Relaxed structures: InSbSe3

One point defect at a time was put into a sheet of InSbSe3: Sb-on-In antisite; Sb vacancy. The perfect cell has 35 atoms. Its lattice was held, and the atoms relaxed.

A sheet of InSbSe3, relaxed in r2SCAN:
35
Lattice="-10.0487 3.481 0 2.0097 -10.443 0 0 0 19.692" pbc="T T F"
Se 0 -9.283 6.576
Se -6.029 -5.802 6.576
Se -2.01 -5.802 6.576
Se -8.039 -2.321 6.576
Se -4.019 -2.321 6.576
Se 0 -2.321 6.576
Se -6.029 1.16 6.576
In -2.01 -8.122 7.881
In -8.039 -4.641 7.881
In -4.02 -4.641 7.881
In 0 -4.641 7.881
In -6.029 -1.16 7.881
In -2.01 -1.16 7.881
In -8.039 2.321 7.881
Se -4.02 -6.962 9.701
Se 0 -6.962 9.701
Se -6.029 -3.481 9.701
Se -2.01 -3.481 9.701
Se -8.039 0 9.701
Se -4.019 0 9.701
Se 0 0 9.701
Sb 0 -9.283 11.593
Sb -6.029 -5.802 11.593
Sb -2.01 -5.802 11.593
Sb -8.039 -2.321 11.593
Sb -4.019 -2.321 11.593
Sb 0 -2.321 11.593
Sb -6.029 1.16 11.593
Se -2.01 -8.122 13.124
Se -8.039 -4.641 13.124
Se -4.02 -4.641 13.124
Se 0 -4.641 13.124
Se -6.029 -1.16 13.124
Se -2.01 -1.16 13.124
Se -8.039 2.321 13.124

A sheet of InSbSe3, relaxed in r2SCAN+D4:
35
Lattice="-10.0062 3.4662 0 2.0012 -10.3987 0 0 0 19.692" pbc="T T F"
Se 0 -9.243 6.576
Se -6.004 -5.777 6.576
Se -2.001 -5.777 6.576
Se -8.005 -2.311 6.576
Se -4.002 -2.311 6.576
Se 0 -2.311 6.576
Se -6.004 1.155 6.576
In -2.001 -8.088 7.886
In -8.005 -4.622 7.886
In -4.002 -4.622 7.886
In 0 -4.622 7.886
In -6.004 -1.155 7.886
In -2.001 -1.155 7.886
In -8.005 2.311 7.886
Se -4.002 -6.932 9.701
Se 0 -6.932 9.701
Se -6.004 -3.466 9.701
Se -2.001 -3.466 9.701
Se -8.005 0 9.701
Se -4.002 0 9.701
Se 0 0 9.701
Sb 0 -9.243 11.588
Sb -6.004 -5.777 11.588
Sb -2.001 -5.777 11.588
Sb -8.005 -2.311 11.588
Sb -4.002 -2.311 11.588
Sb 0 -2.311 11.588
Sb -6.004 1.155 11.588
Se -2.001 -8.088 13.124
Se -8.005 -4.622 13.124
Se -4.002 -4.622 13.124
Se 0 -4.622 13.124
Se -6.004 -1.155 13.124
Se -2.001 -1.155 13.124
Se -8.005 2.311 13.124

A neutral Sb-on-In antisite in a sheet of InSbSe3, 35-atom cell, relaxed in r2SCAN:
35
Lattice="-10.0487 3.481 0 2.0097 -10.443 0 0 0 19.692" pbc="T T F"
Se 0 -9.238 6.45
Se -6.068 -5.824 6.45
Se -8.001 -2.343 6.45
Se -6.029 1.16 6.535
Se -2.012 -5.769 6.581
Se -3.99 -2.335 6.581
Se -0.027 -2.339 6.581
Sb -8.039 -4.641 7.783
In -2.04 -8.1 7.899
In -4.067 -4.67 7.882
In 0.048 -4.668 7.882
In -5.995 -1.145 7.899
In -2.011 -1.105 7.882
In -8.043 2.284 7.899
Se -4.061 -6.927 9.622
Se -8.048 -0.053 9.622
Se -3.969 0.018 9.622
Se -0.142 -6.871 9.733
Se -5.879 -3.404 9.733
Se -0.008 -0.168 9.733
Se -2.01 -3.481 9.844
Sb -1.958 -5.804 11.563
Sb -4.047 -2.364 11.563
Sb -0.024 -2.275 11.563
Sb 0.003 -9.328 11.658
Sb -5.992 -5.776 11.658
Sb -8.08 -2.301 11.658
Sb -6.029 1.16 11.675
Se -8.039 -4.641 13.149
Se -2.009 -8.241 13.159
Se -0.014 -4.773 13.166
Se -4.127 -4.563 13.166
Se -6.132 -1.102 13.159
Se -1.888 -1.107 13.166
Se -7.937 2.38 13.159

A neutral Sb-on-In antisite in a sheet of InSbSe3, 35-atom cell, relaxed in PBEsol:
35
Lattice="-9.9669 3.4526 0 1.9934 -10.3579 0 0 0 19.692" pbc="T T F"
Se 0 -9.2 6.498
Se -5.986 -5.758 6.498
Se -7.967 -2.306 6.498
Se -2 -5.742 6.584
Se -3.973 -2.302 6.584
Se -0.007 -2.314 6.584
Se -5.98 1.151 6.584
In -1.993 -8.047 7.913
Sb -7.973 -4.603 7.888
In -3.998 -4.605 7.919
In 0.007 -4.612 7.919
In -5.973 -1.156 7.913
In -1.989 -1.141 7.919
In -7.982 2.298 7.913
Se -3.998 -6.884 9.677
Se -0.096 -6.851 9.737
Se -5.885 -3.397 9.737
Se 0.001 -0.11 9.737
Se -7.986 -0.02 9.677
Se -3.963 0 9.677
Se -1.993 -3.453 9.752
Sb 0 -9.227 11.583
Sb -1.988 -5.753 11.58
Sb -5.963 -5.744 11.583
Sb -7.991 -2.292 11.583
Sb -3.988 -2.307 11.58
Sb -0.004 -2.298 11.58
Sb -5.98 1.151 11.576
Se -2.005 -8.111 13.111
Se 0.01 -4.67 13.139
Se -7.973 -4.603 13.096
Se -4.049 -4.579 13.139
Se -6.022 -1.113 13.111
Se -1.941 -1.109 13.139
Se -7.92 2.319 13.111

A neutral Sb-on-In antisite in a sheet of InSbSe3, 35-atom cell, relaxed in r2SCAN+D4:
35
Lattice="-10.0062 3.4662 0 2.0012 -10.3987 0 0 0 19.692" pbc="T T F"
Se 0.001 -9.212 6.463
Se -6.031 -5.792 6.463
Se -7.979 -2.327 6.463
Se -6.004 1.155 6.541
Se -2.005 -5.752 6.58
Se -3.978 -2.32 6.58
Se -0.02 -2.327 6.58
Sb -8.005 -4.622 7.803
In -2.024 -8.072 7.901
In -4.035 -4.639 7.897
In 0.031 -4.641 7.897
In -5.978 -1.144 7.901
In -2 -1.119 7.897
In -8.008 2.283 7.901
Se -4.037 -6.905 9.635
Se -8.012 -0.044 9.635
Se -3.961 0.016 9.635
Se -0.129 -6.852 9.736
Se -5.87 -3.395 9.736
Se -0.005 -0.151 9.736
Se -2.001 -3.466 9.805
Sb 0.005 -9.284 11.639
Sb -5.971 -5.753 11.639
Sb -1.96 -5.781 11.568
Sb -8.042 -2.295 11.639
Sb -4.027 -2.345 11.568
Sb -0.017 -2.273 11.568
Sb -6.004 1.155 11.648
Se -2.005 -8.182 13.147
Se -8.005 -4.622 13.139
Se -6.083 -1.106 13.147
Se -7.922 2.355 13.147
Se -0.01 -4.737 13.162
Se -4.097 -4.555 13.162
Se -1.897 -1.107 13.162

A neutral Sb vacancy in a sheet of InSbSe3, 35-atom cell, relaxed in r2SCAN:
34
Lattice="-10.0487 3.481 0 2.0097 -10.443 0 0 0 19.692" pbc="T T F"
Se -0.06 -9.249 6.502
Se -3.96 -2.286 6.502
Se -6.028 1.092 6.502
Se -2.024 -5.839 6.575
Se -8 -2.315 6.575
Se -0.025 -2.29 6.575
Se -6.029 -5.802 6.765
In 0 -4.641 7.823
In -2.091 -8.159 7.912
In -8.159 -4.638 7.865
In -3.956 -4.539 7.865
In -5.957 -1.212 7.912
In -2.001 -1.071 7.912
In -7.982 2.215 7.865
Se -4.019 0 9.646
Se 0.088 -6.968 9.685
Se -2.059 -3.555 9.685
Se -8.078 0.079 9.685
Se -3.946 -7.104 9.756
Se -5.943 -3.346 9.756
Se -0.16 0.008 9.756
Sb 0.122 -9.289 11.581
Sb -2.099 -5.76 11.646
Sb -8.031 -2.419 11.646
Sb -4.086 -2.423 11.581
Sb 0.081 -2.264 11.646
Sb -6.085 1.269 11.581
Se -2.191 -8.05 13.145
Se -8.126 -4.605 13.05
Se -3.945 -4.584 13.05
Se 0 -4.641 13.102
Se -6.001 -1.353 13.145
Se -1.857 -1.039 13.145
Se -8.026 2.227 13.05

A neutral Sb vacancy in a sheet of InSbSe3, 35-atom cell, relaxed in PBEsol:
34
Lattice="-9.9669 3.4526 0 1.9934 -10.3579 0 0 0 19.692" pbc="T T F"
Se -0.051 -9.148 6.545
Se -3.91 -2.287 6.545
Se -6.005 1.077 6.545
Se -2.007 -5.778 6.585
Se -7.946 -2.302 6.585
Se -0.014 -2.278 6.585
Se -5.98 -5.754 6.716
In 0 -4.603 7.848
In -2.093 -8.081 7.926
In -8.045 -4.595 7.927
In -3.944 -4.546 7.927
In -5.908 -1.224 7.926
In -1.966 -1.052 7.926
In -7.945 2.236 7.927
Se -3.932 -6.998 9.73
Se 0.053 -6.892 9.718
Se -2.009 -3.505 9.718
Se -5.927 -3.359 9.73
Se -8.011 0.04 9.718
Se -3.987 0 9.684
Se -0.108 -0.001 9.73
Sb 0.072 -9.183 11.569
Sb -2.087 -5.71 11.587
Sb -7.965 -2.405 11.587
Sb -4.002 -2.376 11.569
Sb 0.085 -2.243 11.587
Sb -6.037 1.201 11.569
Se -8.068 -4.568 13.048
Se 0 -4.603 13.042
Se -3.909 -4.539 13.048
Se -7.957 2.202 13.048
Se -2.113 -8.024 13.097
Se -5.948 -1.27 13.097
Se -1.906 -1.063 13.097

A neutral Sb vacancy in a sheet of InSbSe3, 35-atom cell, relaxed in r2SCAN+D4:
34
Lattice="-10.0062 3.4662 0 2.0012 -10.3987 0 0 0 19.692" pbc="T T F"
Se -0.055 -9.204 6.514
Se -3.941 -2.283 6.514
Se -6.011 1.088 6.514
Se -2.016 -5.811 6.576
Se -7.968 -2.306 6.576
Se -0.022 -2.281 6.576
Se -6.004 -5.777 6.749
In 0 -4.622 7.828
In -2.086 -8.121 7.915
In -8.109 -4.616 7.885
In -3.946 -4.534 7.885
In -5.933 -1.212 7.915
In -1.988 -1.066 7.915
In -7.957 2.218 7.885
Se 0.079 -6.932 9.693
Se -2.04 -3.535 9.693
Se -4.002 0 9.654
Se -8.045 0.068 9.693
Se -3.939 -7.055 9.751
Se -5.93 -3.35 9.751
Se -0.138 0.006 9.751
Sb 0.113 -9.244 11.578
Sb -2.093 -5.735 11.632
Sb -7.996 -2.411 11.632
Sb -4.06 -2.409 11.578
Sb 0.082 -2.253 11.632
Sb -6.06 1.254 11.578
Se -8.082 -4.592 13.044
Se -3.939 -4.57 13.044
Se -7.992 2.23 13.044
Se -2.162 -8.029 13.133
Se 0 -4.622 13.091
Se -5.975 -1.325 13.133
Se -1.869 -1.046 13.133
